Tetragonal FeCo2PdN from first principles

The starting structure is a calculated one from the Alexandria database (agm001617135).

The geometry is from r2SCAN (VASP, 520 eV cutoff) under symmetry constraints. Values from PBEsol (VASP) and the machine-learned potential PET-OMat-S follow a separate relaxation.

Computing times, on virtual CPUs of a shared Intel Xeon server
Method | k-points | One run
r2SCAN (VASP) | 10×10×9 | not given
PBEsol (VASP) | 10×10×9 | not given
MGGAC (VASP) | 10×10×9 | not given
RPA@PBEsol (VASP) | n/a | not given
PET-OMat-S | n/a | under 1 s on 1 CPU
PBEsol+DMFT (w2dynamics) | 16×16×16 | 15 min on 8 CPUs
One run is the wall time to compute the 5-atom cell from scratch, at fixed geometry with those k-points, plus any analysis of its bands, orbitals and charges, which differs between methods. The RPA's time for a cell covers about twenty starts of its program, on the primitive cell and several k-meshes, which count as one run. DMFT's k-points and times are for primitive cells, which can have fewer atoms, and one run covers its bands and all the iterations of its loop.

r2SCAN tends to overstate a metal's moments. The density of states is a broadened average over interpolated bands, and can be 20% or more from the value at the Fermi level itself. Bulk FeCo2PdN was computed with parallel spins. At its relaxed geometry under PBEsol, the lower of two antiparallel starts ends about 125 meV per magnetic atom higher, and no other order was tried.

Property | r2SCAN | PBEsol | PET-OMat-S
Formation energy (eV/atom) | −0.127 | −0.131 | −0.088
Spin moment per atom (μB) | 1.33 | 1.19 | n/a
Volume per atom (Å³) | 11.07 | 10.64 | 11.14
Bulk modulus (GPa) | n/a | n/a | 198
Density of states at E_F (states/eV per atom) | 0.58 | 0.93 | n/a

It has no band gap in r2SCAN, and the states at the Fermi level are mainly Co d and Fe d. r2SCAN in the program GPAW has no result, as it didn't converge within the allowed steps. The hybrid HSE06 in the program VASP has no result, as it failed a test of convergence. Dynamical mean-field theory (PBEsol+DMFT in w2dynamics; U = 8.1 eV and J = 0.88 eV on Co d; U = 7.2 eV and J = 0.82 eV on Fe d; U = 5.2 eV and J = 0.7 eV on Pd d; a static U of 6 eV on N p) describes the paramagnet at 600 K. Such results depend on U and J, and some true Mott insulators stay metals. The paramagnet is a bad metal, in which d electrons of Fe scatter too strongly to form quasiparticles, so it has no mass enhancement. It has unscreened d moments of up to 2.5 μB.

At 0 K, PET-OMat-S finds no imaginary vibration in a supercell of 40 atoms. The RPA's numerical error is about 5 meV per atom in a crystal with a clear gap and 15 in one without (40 in a magnetic metal), or at times three times that, so it doesn't resolve smaller differences. Its formation energies count from magnetic elements whose own energies can be 0.1 to 0.2 eV per atom off. In RPA@PBEsol (VASP), at the r2SCAN geometry and so with some strain energy, this crystal's formation energy from the elements is −0.069 eV/atom.

The crystal is tetragonal (P4/mmm). Its primitive cell in extended XYZ format, in Å:
5
Lattice="3.7686 0 0 0 3.7686 0 0 0 3.8971" pbc="T T T"
N 0 0 1.949
Fe 0 0 0
Co 0 1.884 1.949
Co 1.884 0 1.949
Pd 1.884 1.884 0